Relaxed structures: GeAs

The amount of Al in a sheet of GeAs was varied, by putting it in place of one Ge atom (site 3 of 3) in cells of 36, 24 and 12 atoms. In each cell the atoms and the in-plane lattice relaxed.

A sheet of GeAs, relaxed in r2SCAN (VASP):
12
Lattice="11.1181 0.0042 0 -0.6406 3.7152 0 0 0 18.076" pbc="T T F"
As 8.306 1.432 6.529
As 4.607 2.707 7.196
As 0.899 0.155 7.252
Ge 6.959 3.113 7.701
Ge 10.29 1.774 7.919
Ge 4.524 0.78 8.725
Ge 2.195 0.378 9.351
Ge 6.906 3.104 10.157
Ge 10.238 1.765 10.375
As 5.82 1.004 10.824
As 1.472 2.167 10.88
As 8.891 3.446 11.547

A sheet of GeAs, relaxed in PBEsol (GPAW):
12
Lattice="11.0779 0.0011 0 -0.6393 3.7078 0 0 0 18.076" pbc="T T F"
As 8.273 1.426 6.503
As 0.902 0.155 7.243
As 4.581 2.699 7.183
Ge 6.934 3.105 7.698
Ge 10.245 1.766 7.919
Ge 4.515 0.778 8.726
Ge 2.18 0.376 9.35
Ge 6.889 3.097 10.157
Ge 10.199 1.759 10.378
As 5.793 0.999 10.833
As 1.474 2.163 10.893
As 8.861 3.437 11.573

A sheet of GeAs, relaxed in r2SCAN+rVV10 (VASP):
12
Lattice="11.0801 0.0022 0 -0.6391 3.7064 0 0 0 18.076" pbc="T T F"
As 8.279 1.427 6.523
As 4.585 2.699 7.19
As 0.904 0.156 7.251
Ge 6.936 3.104 7.701
Ge 10.256 1.768 7.919
Ge 4.508 0.777 8.723
Ge 2.188 0.377 9.353
Ge 6.881 3.095 10.157
Ge 10.201 1.759 10.375
As 5.792 0.999 10.825
As 1.472 2.162 10.886
As 8.859 3.436 11.553

Al substituting for Ge (site 3 of 3) in a sheet of GeAs, 5.56% Al, relaxed in r2SCAN (VASP):
36
Lattice="1.9135 -11.0974 0 9.8488 7.4118 0 0 0 18.076" pbc="T T F"
As 8.95 -2.262 6.517
As 8.315 1.434 6.526
As 7.675 5.129 6.517
As 2.183 -7.245 7.236
As 5.889 -4.698 7.202
As 1.544 -3.54 7.236
As 5.264 -0.982 7.2
As 0.894 0.154 7.187
As 4.631 2.688 7.2
Ge 8.248 -4.292 7.699
Ge 7.613 -0.595 7.71
Ge 6.974 3.11 7.71
Ge 10.948 -1.938 7.901
Ge 10.303 1.776 7.916
Ge 9.666 5.493 7.901
Ge 5.814 -6.627 8.734
Ge 5.173 -2.906 8.734
Ge 4.495 0.775 8.754
Ge 3.465 -7.047 9.34
Ge 2.819 -3.297 9.34
Al 2.104 0.363 9.346
Ge 8.196 -4.3 10.157
Ge 7.557 -0.595 10.164
Ge 6.921 3.092 10.164
Ge 10.89 -1.924 10.363
Ge 10.249 1.767 10.374
Ge 9.616 5.46 10.363
As 7.103 -6.394 10.833
As 6.465 -2.694 10.833
As 5.829 1.005 10.83
As 3.366 -8.914 10.924
As 2.759 -5.238 10.868
As 2.1 -1.57 10.924
As 10.18 -3.958 11.546
As 9.537 -0.26 11.56
As 8.899 3.439 11.56

Al substituting for Ge (site 3 of 3) in a sheet of GeAs, 5.56% Al, relaxed in PBEsol (GPAW):
36
Lattice="1.9076 -11.0635 0 9.8089 7.3875 0 0 0 18.076" pbc="T T F"
As 8.913 -2.255 6.491
As 8.281 1.428 6.497
As 7.643 5.11 6.491
As 2.183 -7.223 7.226
As 5.86 -4.686 7.188
As 1.545 -3.527 7.226
As 5.231 -0.977 7.188
As 0.895 0.154 7.168
As 4.602 2.672 7.188
Ge 8.219 -4.279 7.696
Ge 7.583 -0.593 7.706
Ge 6.946 3.098 7.706
Ge 10.896 -1.936 7.902
Ge 10.254 1.768 7.914
Ge 9.618 5.473 7.902
Ge 5.801 -6.607 8.732
Ge 5.161 -2.895 8.732
Ge 4.472 0.771 8.763
Ge 3.448 -7.029 9.339
Ge 2.803 -3.286 9.339
Al 2.072 0.357 9.345
Ge 8.174 -4.287 10.157
Ge 7.535 -0.591 10.164
Ge 6.902 3.08 10.164
Ge 10.849 -1.92 10.367
Ge 10.21 1.76 10.376
Ge 9.58 5.443 10.367
As 7.071 -6.377 10.841
As 6.434 -2.687 10.841
As 5.798 1 10.844
As 3.367 -8.885 10.942
As 2.76 -5.22 10.879
As 2.105 -1.564 10.942
As 10.144 -3.947 11.574
As 9.503 -0.26 11.585
As 8.868 3.427 11.585

Al substituting for Ge (site 3 of 3) in a sheet of GeAs, 5.56% Al, relaxed in rev-vdW-DF2 (CP2K):
36
Lattice="1.9381 -11.2401 0 9.9566 7.5039 0 0 0 18.076" pbc="T T F"
As 9.053 -2.291 6.45
As 7.763 5.191 6.45
As 8.412 1.45 6.457
As 5.945 -4.762 7.145
As 5.307 -0.994 7.147
As 4.668 2.713 7.147
As 2.228 -7.335 7.197
As 1.581 -3.582 7.197
As 0.931 0.161 7.162
Ge 8.341 -4.349 7.668
Ge 7.694 -0.603 7.681
Ge 7.048 3.144 7.681
Ge 11.07 -1.966 7.883
Ge 10.418 1.796 7.895
Ge 9.772 5.56 7.883
Ge 5.885 -6.714 8.718
Ge 5.235 -2.943 8.718
Ge 4.525 0.78 8.752
Ge 3.507 -7.14 9.35
Ge 2.851 -3.338 9.35
Al 2.114 0.364 9.358
Ge 8.289 -4.358 10.177
Ge 7.639 -0.603 10.186
Ge 6.996 3.126 10.186
Ge 11.015 -1.952 10.395
Ge 10.367 1.787 10.404
Ge 9.725 5.528 10.395
As 7.165 -6.482 10.869
As 2.807 -5.303 10.919
As 6.519 -2.733 10.869
As 5.872 1.012 10.873
As 3.429 -9.04 10.968
As 2.142 -1.574 10.968
As 10.292 -4.012 11.615
As 9.644 -0.266 11.628
As 8.998 3.48 11.628

Al substituting for Ge (site 3 of 3) in a sheet of GeAs, 8.33% Al, relaxed in r2SCAN (VASP):
24
Lattice="11.164 0.0327 0 -1.2674 7.3516 0 0 0 18.076" pbc="T T F"
As 8.349 1.447 6.522
As 7.724 5.112 6.517
As 0.895 0.154 7.176
As 4.662 2.683 7.2
As 0.284 3.833 7.232
As 4.031 6.384 7.197
Ge 7.007 3.106 7.712
Ge 6.382 6.776 7.707
Ge 10.348 1.773 7.901
Ge 9.713 5.471 7.9
Ge 3.934 4.464 8.726
Ge 4.522 0.777 8.751
Al 2.134 0.368 9.309
Ge 1.569 4.056 9.327
Ge 6.945 3.09 10.165
Ge 6.321 6.771 10.163
Ge 10.287 1.784 10.363
Ge 9.659 5.44 10.361
As 5.854 1.007 10.833
As 5.209 4.688 10.837
As 1.441 2.172 10.942
As 0.819 5.789 10.942
As 8.915 3.432 11.566
As 8.305 7.107 11.56

Al substituting for Ge (site 3 of 3) in a sheet of GeAs, 8.33% Al, relaxed in PBEsol (GPAW):
24
Lattice="11.1181 0.0316 0 -1.2629 7.3235 0 0 0 18.076" pbc="T T F"
As 8.315 1.44 6.493
As 7.691 5.09 6.49
As 0.901 0.156 7.155
As 4.633 2.666 7.188
As 0.291 3.821 7.223
As 4.005 6.361 7.185
Ge 6.977 3.09 7.708
Ge 6.357 6.749 7.703
Ge 10.299 1.763 7.9
Ge 9.665 5.451 7.899
Ge 3.926 4.448 8.725
Ge 4.5 0.772 8.76
Al 2.102 0.363 9.31
Ge 1.558 4.04 9.328
Ge 6.924 3.075 10.165
Ge 6.305 6.746 10.162
Ge 10.247 1.777 10.365
Ge 9.621 5.42 10.363
As 5.821 0.998 10.848
As 5.179 4.669 10.847
As 1.446 2.169 10.959
As 0.828 5.769 10.959
As 8.88 3.419 11.591
As 8.273 7.08 11.587

Al substituting for Ge (site 3 of 3) in a sheet of GeAs, 8.33% Al, relaxed in rev-vdW-DF2 (CP2K):
24
Lattice="11.2818 0.0292 0 -1.2834 7.4432 0 0 0 18.076" pbc="T T F"
As 8.443 1.461 6.452
As 7.804 5.173 6.452
As 0.937 0.161 7.15
As 4.698 2.707 7.146
As 4.054 6.464 7.143
As 0.304 3.885 7.193
Ge 7.079 3.136 7.683
Ge 6.442 6.859 7.676
Ge 10.459 1.791 7.882
Ge 9.813 5.538 7.881
Ge 4.551 0.782 8.748
Ge 3.979 4.519 8.708
Al 2.144 0.37 9.323
Ge 1.586 4.106 9.337
Ge 7.017 3.121 10.187
Ge 6.383 6.854 10.183
Ge 10.4 1.804 10.394
Ge 9.763 5.506 10.392
As 5.892 1.012 10.876
As 5.242 4.74 10.873
As 1.479 2.19 10.986
As 0.844 5.878 10.985
As 9.009 3.472 11.636
As 8.386 7.192 11.627

Al substituting for Ge (site 3 of 3) in a sheet of GeAs, 16.7% Al, relaxed in r2SCAN (VASP) (doubtful):
12
Lattice="11.1337 0.023 0 -0.6352 3.684 0 0 0 18.076" pbc="T T F"
As 8.312 1.433 6.533
As 0.912 0.157 7.171
As 4.614 2.692 7.205
Ge 6.976 3.1 7.708
Ge 10.349 1.784 7.874
Ge 4.526 0.78 8.739
Al 2.099 0.362 9.349
Ge 6.933 3.092 10.165
Ge 10.298 1.776 10.35
As 5.842 1.007 10.827
As 1.461 2.149 10.999
As 8.922 3.435 11.538

Al substituting for Ge (site 3 of 3) in a sheet of GeAs, 16.7% Al, relaxed in PBEsol (GPAW):
12
Lattice="11.0416 0.0164 0 -0.6321 3.666 0 0 0 18.076" pbc="T T F"
As 8.235 1.42 6.492
As 0.912 0.157 7.135
As 4.556 2.673 7.201
Ge 6.923 3.081 7.715
Ge 10.248 1.767 7.871
Ge 4.5 0.776 8.754
Al 2.05 0.353 9.33
Ge 6.885 3.075 10.174
Ge 10.211 1.761 10.344
As 5.782 0.997 10.859
As 1.479 2.142 10.999
As 8.861 3.415 11.58

Al substituting for Ge (site 3 of 3) in a sheet of GeAs, 16.7% Al, relaxed in r2SCAN+rVV10 (VASP):
12
Lattice="11.0654 0.0165 0 -0.6335 3.6738 0 0 0 18.076" pbc="T T F"
As 8.265 1.425 6.518
As 0.914 0.158 7.171
As 4.577 2.681 7.19
Ge 6.939 3.088 7.707
Ge 10.282 1.773 7.884
Ge 4.5 0.776 8.726
Al 2.082 0.359 9.352
Ge 6.886 3.079 10.163
Ge 10.229 1.764 10.357
As 5.79 0.998 10.828
As 1.467 2.144 11.004
As 8.86 3.419 11.557

Al substituting for Ge (site 3 of 3) in a sheet of GeAs, 16.7% Al, relaxed in rev-vdW-DF2 (CP2K):
12
Lattice="11.2012 0.013 0 -0.6425 3.726 0 0 0 18.076" pbc="T T F"
As 8.359 1.441 6.45
As 0.946 0.163 7.134
As 4.618 2.715 7.156
Ge 7.02 3.129 7.688
Ge 10.403 1.794 7.855
Ge 4.548 0.784 8.735
Al 2.093 0.361 9.346
Ge 6.973 3.121 10.194
Ge 10.355 1.785 10.375
As 5.85 1.009 10.882
As 1.51 2.179 11.015
As 8.981 3.467 11.626
